Relaxed structures: BAs

A uniaxial stress strained BAs along [001]. Positive strain is tensile. The atoms and the rest of the lattice relaxed, so that the only stress is the imposed one.

BAs (F-43m), relaxed in SCAN+rVV10 (VASP):
{"group": "F-43m", "cell": {"a": 4.774}, "sites": [["As", "4c", 0.25, 0.25, 0.25], ["B", "4a", 0, 0, 0]]}

BAs (F-43m), -2% uniaxial strain along [001], relaxed in r2SCAN (VASP):
{"group": "I-4m2", "cell": {"a": 3.398, "c": 4.691}, "sites": [["As", "2d", 0, 0.5, 0.75], ["B", "2a", 0, 0, 0]]}

BAs (F-43m), -2% uniaxial strain along [001], relaxed in PBEsol (Quantum ESPRESSO):
{"group": "I-4m2", "cell": {"a": 3.395, "c": 4.685}, "sites": [["As", "2c", 0, 0.5, 0.25], ["B", "2a", 0, 0, 0]]}

BAs (F-43m), -2% uniaxial strain along [001], relaxed in WC (GPAW):
{"group": "I-4m2", "cell": {"a": 3.392, "c": 4.681}, "sites": [["As", "2d", 0, 0.5, 0.75], ["B", "2a", 0, 0, 0]]}

BAs (F-43m), -2% uniaxial strain along [001], relaxed in SCAN+rVV10 (VASP):
{"group": "I-4m2", "cell": {"a": 3.39, "c": 4.678}, "sites": [["As", "2d", 0, 0.5, 0.75], ["B", "2a", 0, 0, 0]]}

BAs (F-43m), -1% uniaxial strain along [001], relaxed in r2SCAN (VASP):
{"group": "I-4m2", "cell": {"a": 3.391, "c": 4.739}, "sites": [["As", "2d", 0, 0.5, 0.75], ["B", "2a", 0, 0, 0]]}

BAs (F-43m), -1% uniaxial strain along [001], relaxed in PBEsol (Quantum ESPRESSO):
{"group": "I-4m2", "cell": {"a": 3.388, "c": 4.733}, "sites": [["As", "2c", 0, 0.5, 0.25], ["B", "2a", 0, 0, 0]]}

BAs (F-43m), -1% uniaxial strain along [001], relaxed in WC (GPAW):
{"group": "I-4m2", "cell": {"a": 3.385, "c": 4.729}, "sites": [["As", "2d", 0, 0.5, 0.75], ["B", "2a", 0, 0, 0]]}

BAs (F-43m), -1% uniaxial strain along [001], relaxed in SCAN+rVV10 (VASP):
{"group": "I-4m2", "cell": {"a": 3.382, "c": 4.726}, "sites": [["As", "2c", 0, 0.5, 0.25], ["B", "2a", 0, 0, 0]]}

BAs (F-43m), +1% uniaxial strain along [001], relaxed in r2SCAN (VASP):
{"group": "I-4m2", "cell": {"a": 3.378, "c": 4.834}, "sites": [["As", "2d", 0, 0.5, 0.75], ["B", "2a", 0, 0, 0]]}

BAs (F-43m), +1% uniaxial strain along [001], relaxed in PBEsol (Quantum ESPRESSO):
{"group": "I-4m2", "cell": {"a": 3.374, "c": 4.828}, "sites": [["As", "2d", 0, 0.5, 0.75], ["B", "2a", 0, 0, 0]]}

BAs (F-43m), +1% uniaxial strain along [001], relaxed in WC (GPAW):
{"group": "I-4m2", "cell": {"a": 3.371, "c": 4.824}, "sites": [["As", "2d", 0, 0.5, 0.75], ["B", "2a", 0, 0, 0]]}

BAs (F-43m), +1% uniaxial strain along [001], relaxed in SCAN+rVV10 (VASP):
{"group": "I-4m2", "cell": {"a": 3.369, "c": 4.821}, "sites": [["As", "2d", 0, 0.5, 0.75], ["B", "2a", 0, 0, 0]]}

BAs (F-43m), +2% uniaxial strain along [001], relaxed in r2SCAN (VASP):
{"group": "I-4m2", "cell": {"a": 3.373, "c": 4.882}, "sites": [["As", "2d", 0, 0.5, 0.75], ["B", "2a", 0, 0, 0]]}

BAs (F-43m), +2% uniaxial strain along [001], relaxed in PBEsol (Quantum ESPRESSO):
{"group": "I-4m2", "cell": {"a": 3.367, "c": 4.876}, "sites": [["As", "2d", 0, 0.5, 0.75], ["B", "2a", 0, 0, 0]]}

BAs (F-43m), +2% uniaxial strain along [001], relaxed in WC (GPAW):
{"group": "I-4m2", "cell": {"a": 3.364, "c": 4.872}, "sites": [["As", "2d", 0, 0.5, 0.75], ["B", "2a", 0, 0, 0]]}

BAs (F-43m), +2% uniaxial strain along [001], relaxed in SCAN+rVV10 (VASP):
{"group": "I-4m2", "cell": {"a": 3.363, "c": 4.869}, "sites": [["As", "2d", 0, 0.5, 0.75], ["B", "2a", 0, 0, 0]]}

BAs (F-43m), +2% uniaxial strain along [001], other dimensions held, relaxed in r2SCAN (VASP):
{"group": "I-4m2", "cell": {"a": 3.385, "c": 4.882}, "sites": [["As", "2d", 0, 0.5, 0.75], ["B", "2a", 0, 0, 0]]}

BAs (F-43m), +2% uniaxial strain along [001], other dimensions held, relaxed in PBEsol (Quantum ESPRESSO):
{"group": "I-4m2", "cell": {"a": 3.38, "c": 4.876}, "sites": [["As", "2d", 0, 0.5, 0.75], ["B", "2a", 0, 0, 0]]}

BAs (F-43m), +2% uniaxial strain along [001], other dimensions held, relaxed in WC (GPAW):
{"group": "I-4m2", "cell": {"a": 3.377, "c": 4.872}, "sites": [["As", "2d", 0, 0.5, 0.75], ["B", "2a", 0, 0, 0]]}

BAs (F-43m), +2% uniaxial strain along [001], other dimensions held, relaxed in SCAN+rVV10 (VASP):
{"group": "I-4m2", "cell": {"a": 3.376, "c": 4.869}, "sites": [["As", "2d", 0, 0.5, 0.75], ["B", "2a", 0, 0, 0]]}
